Computed properties of Si15C (Amm2)

Si15C was derived from Ge15C (Amm2; itself made from Ge by substitution) by replacing Ge by Si.

The geometry is from PBE (VASP, 520 eV cutoff) under symmetry constraints. Values from the machine-learned potential SevenNet-0 follow a separate relaxation.

Computing times, on virtual CPUs of a shared server
Method | k-points | One run
PBE (VASP) | 7×3×3 | 5.8 min on 1 CPU
SevenNet-0 | n/a | under 1 s on 1 CPU
One run is the wall time to compute the 16-atom cell from scratch, at fixed geometry with those k-points, plus any analysis of its bands, orbitals and charges, which differs between methods.

The formation energy's elemental references include diamond-cubic C.

The crystal is orthorhombic (Amm2). Its primitive cell in extended XYZ format, in Å:
16
Lattice="3.7728 0 0 0 7.5385 5.3312 0 -7.5385 5.3312" pbc="T T T"
C 1.886 0 9.311
Si 0 0 10.338
Si 1.886 -1.622 8.22
Si 0 -1.793 6.819
Si 0 -3.669 5.387
Si 1.886 -3.786 4
Si 1.886 1.622 8.22
Si 0 1.793 6.819
Si 0 0 5.337
Si 1.886 0 3.969
Si 1.886 -1.882 2.565
Si 0 5.702 6.512
Si 0 3.669 5.387
Si 1.886 3.786 4
Si 1.886 1.882 2.565
Si 0 -5.702 6.512

Method | Formation energy (eV/atom) | Volume per atom (Å³) | Bulk modulus (GPa)
PBE | 0.087 | 18.95 | n/a
SevenNet-0 | 0.103 | 18.94 | 87

It has no band gap in PBE. The tight-binding model GFN1-xTB disagrees on the volume per atom, giving 20.35 Å³.

At 0 K, SevenNet-0 finds no imaginary vibration in a supercell of 64 atoms. In PBE it is unstable against its elements.